Relaxed structures: Ti2HfCN2

One point defect at a time was put into Ti2HfCN2: N vacancy (site 2 of 2); Ti vacancy (site 2 of 2); Hf vacancy. The perfect cell has 30 atoms. Its lattice was held, and the atoms relaxed.

A neutral N vacancy (site 2 of 2) in Ti2HfCN2 (Imm2), 30-atom cell, relaxed in PBEsol:
29
Lattice="4.623 2.1672 -4.6248 4.623 2.1672 4.6248 6.164 -4.3345 0" pbc="T T T"
N 9.243 -2.15 -3.035
Ti 6.169 0.006 -3.036
Ti 9.169 0.018 -3.008
N 6.169 2.171 -3.029
Ti 7.783 -2.175 -1.629
Ti 10.767 -2.171 -1.569
C 4.628 -0.005 -1.594
C 7.699 -0.016 -1.591
C 10.787 0 -1.627
Ti 7.705 2.167 -1.584
N 9.246 -2.163 0
Hf 3.082 0 -0.007
Hf 6.164 0.047 0.01
Hf 9.245 0.011 -0.002
Hf 12.329 -0.011 -0.002
N 6.166 2.145 -0.005
N 9.244 2.19 -0.005
N 12.328 2.163 0
Hf 9.246 4.287 0.01
Ti 7.782 -2.185 1.617
N 4.618 -0.003 1.595
N 7.708 -0.017 1.589
N 10.787 0 1.607
Ti 4.618 2.161 1.589
Ti 7.705 2.167 1.595
C 9.252 -2.151 3.033
Ti 9.168 0.008 2.996
C 6.159 2.172 3.031
Ti 6.184 0.004 3.056

A neutral Ti vacancy (site 2 of 2) in Ti2HfCN2 (Imm2), 30-atom cell, relaxed in PBEsol:
29
Lattice="4.623 2.1672 -4.6248 4.623 2.1672 4.6248 6.164 -4.3345 0" pbc="T T T"
N 7.705 0 -4.619
N 9.241 -2.185 -3.03
Ti 6.174 0.046 -3.046
Ti 9.236 -0.046 -3.046
N 6.169 2.185 -3.03
Ti 7.654 -2.213 -1.574
C 4.627 0.019 -1.594
C 7.705 0 -1.602
C 10.783 -0.019 -1.594
Ti 7.756 2.213 -1.574
Ti 4.623 2.167 -1.53
N 9.16 -2.166 -0.103
N 6.25 2.166 -0.103
N 6.159 -2.168 -0.025
Hf 3.131 0.048 0.049
Hf 6.162 0.039 0.028
Hf 9.248 -0.039 0.028
Hf 12.279 -0.048 0.049
N 9.251 2.168 -0.025
Ti 7.736 -2.181 1.592
N 4.645 -0.135 1.605
N 7.705 0 1.611
N 10.765 0.135 1.605
Ti 7.674 2.181 1.592
C 9.196 -2.161 3.045
C 6.214 2.161 3.045
Ti 6.162 0.026 3.051
Ti 9.248 -0.026 3.051
Hf 4.623 2.167 4.564

A neutral Hf vacancy in Ti2HfCN2 (Imm2), 30-atom cell, relaxed in PBEsol:
29
Lattice="4.623 2.1672 -4.6248 4.623 2.1672 4.6248 6.164 -4.3345 0" pbc="T T T"
Ti 9.257 -0.066 -3.09
Ti 6.153 0.066 -3.09
N 9.207 -2.166 -2.978
N 6.203 2.166 -2.978
Ti 4.623 2.167 -1.665
C 4.619 0.018 -1.611
C 7.705 0 -1.601
C 10.791 -0.018 -1.611
Ti 7.611 -2.232 -1.497
Ti 7.799 2.232 -1.497
N 9.216 -2.184 -0.016
N 6.153 -2.127 -0.002
Hf 3.025 0.008 0
Hf 6.162 0.049 0.004
Hf 9.248 -0.049 0.004
Hf 12.385 -0.008 0
N 9.256 2.127 -0.002
N 6.194 2.184 -0.016
Ti 7.627 -2.254 1.511
Ti 7.783 2.254 1.511
N 4.624 0.021 1.611
N 7.705 0 1.591
N 10.785 -0.021 1.611
Ti 4.623 2.167 1.647
C 9.223 -2.164 2.987
C 6.187 2.164 2.987
Ti 6.148 0.047 3.099
Ti 9.262 -0.047 3.099
N 7.705 0 4.619
